Relaxed structures: InAlO3

Biaxial strain was applied to InAlO3 in the (11-20) plane. Positive strain is tensile. Indices refer to the conventional cell of the ordered crystal (R3c). The atoms and the rest of the lattice relaxed, so that the only stress is the imposed one.

InAlO3 (R3c), +1.5% biaxial strain in the (11-20) plane, relaxed in PBEsol (GPAW):
{"group": "Cc", "cell": {"a": 9.06, "b": 5.101, "c": 5.44, "beta": 123.72}, "sites": [["Al", "4a", 0.3984, 0.2498, 0.9479], ["In", "4a", 0.1186, 0.2523, 0.103], ["O", "4a", 0.1552, 0.1427, 0.7344], ["O", "4a", 0.3601, 0.4377, 0.2324], ["O", "4a", 0.4677, 0.0458, 0.7324]]}

InAlO3 (R3c), +3% biaxial strain in the (11-20) plane, relaxed in PBEsol (GPAW):
{"group": "Cc", "cell": {"a": 9.193, "b": 5.05, "c": 5.52, "beta": 123.72}, "sites": [["Al", "4a", 0.3972, 0.2493, 0.9477], ["In", "4a", 0.1178, 0.2544, 0.0977], ["O", "4a", 0.1561, 0.1417, 0.7376], ["O", "4a", 0.36, 0.4374, 0.2337], ["O", "4a", 0.4689, 0.0469, 0.7334]]}

InAlO3 (R3c), +4.5% biaxial strain in the (11-20) plane, relaxed in PBEsol (GPAW):
{"group": "Cc", "cell": {"a": 9.327, "b": 4.997, "c": 5.601, "beta": 123.72}, "sites": [["Al", "4a", 0.3956, 0.2484, 0.9472], ["In", "4a", 0.1172, 0.2564, 0.0927], ["O", "4a", 0.1572, 0.1407, 0.7408], ["O", "4a", 0.3599, 0.4371, 0.2353], ["O", "4a", 0.47, 0.0477, 0.7339]]}

InAlO3 (R3c), +4.5% biaxial strain in the (11-20) plane, other dimensions held, relaxed in PBEsol (GPAW):
{"group": "Cc", "cell": {"a": 9.327, "b": 5.153, "c": 5.601, "beta": 123.72}, "sites": [["Al", "4a", 0.3961, 0.2487, 0.9446], ["In", "4a", 0.1157, 0.2533, 0.0919], ["O", "4a", 0.1572, 0.138, 0.7404], ["O", "4a", 0.3597, 0.4364, 0.2372], ["O", "4a", 0.4714, 0.046, 0.7359]]}
